Relaxed structures: MgCdHgS3

In MgCdHgS3, one Hg atom in 4 was replaced by Ga or In. All runs used one cell of 24 atoms, in which the atoms and the lattice relaxed.

MgCdHgS3 (P3m1), relaxed in r2SCAN (VASP):
{"group": "P3m1", "cell": {"a": 4.124, "c": 10.062}, "sites": [["Cd", "1b", "1/3", "2/3", 0.3279], ["Hg", "1c", "2/3", "1/3", 0.6692], ["Mg", "1a", 0, 0, 0.0035], ["S", "1a", 0, 0, 0.7606], ["S", "1b", "1/3", "2/3", 0.0739], ["S", "1c", "2/3", "1/3", 0.4149]]}

Ga substituting for Hg in MgCdHgS3 (P3m1), 1 in 4, relaxed in r2SCAN (VASP):
{"group": "P3m1", "cell": {"a": 8.249, "c": 9.975}, "sites": [["Cd", "1b", "1/3", "2/3", 0.6863], ["Cd", "3d", 0.3318, 0.1659, 0.665], ["Ga", "1a", 0, 0, 0.3249], ["Hg", "3d", 0.5018, 0.0037, 0.3301], ["Mg", "1c", "2/3", "1/3", 0.9877], ["Mg", "3d", 0.1634, 0.3269, 0.0011], ["S", "1a", 0, 0, 0.5591], ["S", "1b", "1/3", "2/3", 0.9447], ["S", "1c", "2/3", "1/3", 0.2317], ["S", "3d", 0.0053, 0.5027, 0.5884], ["S", "3d", 0.1524, 0.3047, 0.2488], ["S", "3d", 0.3299, 0.1649, 0.9218]]}

Ga substituting for Hg in MgCdHgS3 (P3m1), 1 in 4, relaxed in PBEsol (VASP):
{"group": "P3m1", "cell": {"a": 8.204, "c": 9.907}, "sites": [["Cd", "1b", "1/3", "2/3", 0.6842], ["Cd", "3d", 0.3322, 0.1661, 0.6649], ["Ga", "1a", 0, 0, 0.3263], ["Hg", "3d", 0.5018, 0.0036, 0.3302], ["Mg", "1c", "2/3", "1/3", 0.9874], ["Mg", "3d", 0.1638, 0.3276, 0.0008], ["S", "1a", 0, 0, 0.562], ["S", "1b", "1/3", "2/3", 0.9418], ["S", "1c", "2/3", "1/3", 0.2336], ["S", "3d", 0.0049, 0.5024, 0.5876], ["S", "3d", 0.1539, 0.3079, 0.2504], ["S", "3d", 0.33, 0.165, 0.921]]}

In substituting for Hg in MgCdHgS3 (P3m1), 1 in 4, relaxed in r2SCAN (VASP):
{"group": "P3m1", "cell": {"a": 8.286, "c": 10.099}, "sites": [["Cd", "1b", "1/3", "2/3", 0.6777], ["Cd", "3d", 0.3344, 0.1672, 0.6709], ["Hg", "3d", 0.5037, 0.0074, 0.3339], ["In", "1a", 0, 0, 0.3245], ["Mg", "1c", "2/3", "1/3", 0.9914], ["Mg", "3d", 0.1659, 0.3317, 0.9964], ["S", "1a", 0, 0, 0.575], ["S", "1b", "1/3", "2/3", 0.9327], ["S", "1c", "2/3", "1/3", 0.2333], ["S", "3d", 0.0021, 0.501, 0.5882], ["S", "3d", 0.1637, 0.3273, 0.2412], ["S", "3d", 0.3314, 0.1657, 0.9246]]}

In substituting for Hg in MgCdHgS3 (P3m1), 1 in 4, relaxed in PBEsol (VASP):
{"group": "P3m1", "cell": {"a": 8.246, "c": 10.011}, "sites": [["Cd", "1b", "1/3", "2/3", 0.6756], ["Cd", "3d", 0.3351, 0.1675, 0.6704], ["Hg", "3d", 0.5032, 0.0064, 0.3333], ["In", "1a", 0, 0, 0.3262], ["Mg", "1c", "2/3", "1/3", 0.9919], ["Mg", "3d", 0.166, 0.3321, 0.9958], ["S", "1a", 0, 0, 0.5783], ["S", "1b", "1/3", "2/3", 0.9304], ["S", "1c", "2/3", "1/3", 0.2362], ["S", "3d", 0.0018, 0.5009, 0.5874], ["S", "3d", 0.1648, 0.3296, 0.2429], ["S", "3d", 0.3317, 0.1658, 0.924]]}
